Relaxed structures: GeO2

Films of GeO2 with (0001) faces were cut to different thicknesses. Each has the bulk's composition, and bare surfaces. The in-plane lattice was held at the bulk's, and all atoms relaxed.

GeO2 (P3121), relaxed in LDA:
{"group": "P3_121", "cell": {"a": 4.89, "c": 5.614}, "sites": [["Ge", "3a", 0, 0.4459, "2/3"], ["O", "6c", 0.0801, 0.6887, 0.4181]]}

The (0001) surface of GeO2 (P3121), 5.6 Å film, relaxed in LDA:
9
Lattice="4.8895 0 0 -2.4448 4.2345 0 0 0 17.6939" pbc="T T F"
O 0.988 1.355 6.586
Ge 1.748 0.167 7.39
O -1.264 2.782 7.52
O 3.286 0.142 8.288
Ge -0.973 1.686 8.847
O 0.679 1.46 9.406
O 3.112 2.486 10.174
Ge 1.426 2.804 10.304
O 0.777 4.056 11.108

The (0001) surface of GeO2 (P3121), 7.5 Å film, relaxed in LDA:
12
Lattice="4.8895 0 0 -2.4448 4.2345 0 0 0 19.5652" pbc="T T F"
O 0.622 2.03 7.037
O -1.388 3.587 7.731
Ge 1.669 0.956 7.877
O 3.36 0.795 8.105
Ge -0.554 2.228 8.441
O 0.979 1.677 9.435
O -1.466 2.557 10.13
Ge 1.89 2.007 11.124
O 0.916 3.439 11.46
Ge -0.776 3.279 11.688
O 1.056 0.648 11.834
O 3.067 2.204 12.528

The (0001) surface of GeO2 (P3121), 9.4 Å film, relaxed in LDA:
15
Lattice="4.8895 0 0 -2.4448 4.2345 0 0 0 21.4364" pbc="T T F"
O -0.134 2.012 7.086
O 2.701 3.527 7.725
Ge 0.916 0.875 7.84
O 2.613 0.74 8.014
Ge 3.555 2.178 8.47
O 0.294 1.584 9.446
O 2.944 2.46 10.159
Ge 1.328 2.3 10.718
O 0.658 3.779 11.278
O 1.225 1.046 11.99
Ge 0.109 4.168 12.967
O -0.665 2.633 13.422
Ge 0.3 1.231 13.597
O 1.704 4.103 13.711
O 1.809 0.89 14.351

The (0001) surface of GeO2 (P3121), 11.2 Å film, relaxed in LDA:
18
Lattice="4.8895 0 0 -2.4448 4.2345 0 0 0 23.3077" pbc="T T F"
O 0.196 1.619 7.167
O 3.003 3.096 7.694
Ge 1.209 0.435 7.905
O 2.911 0.317 8.059
Ge 3.841 1.763 8.492
O 0.578 1.067 9.53
O 3.221 2.124 10.157
Ge 1.614 1.883 10.74
O 0.856 3.405 11.093
O 1.513 0.961 12.214
Ge 0.007 3.778 12.568
O -1.005 2.507 13.151
O 3.677 0.033 13.778
Ge -1.002 1.789 14.816
O 0.714 1.872 15.249
Ge 1.464 3.405 15.403
O -1.739 3.182 15.614
O 3.39 0.639 16.14
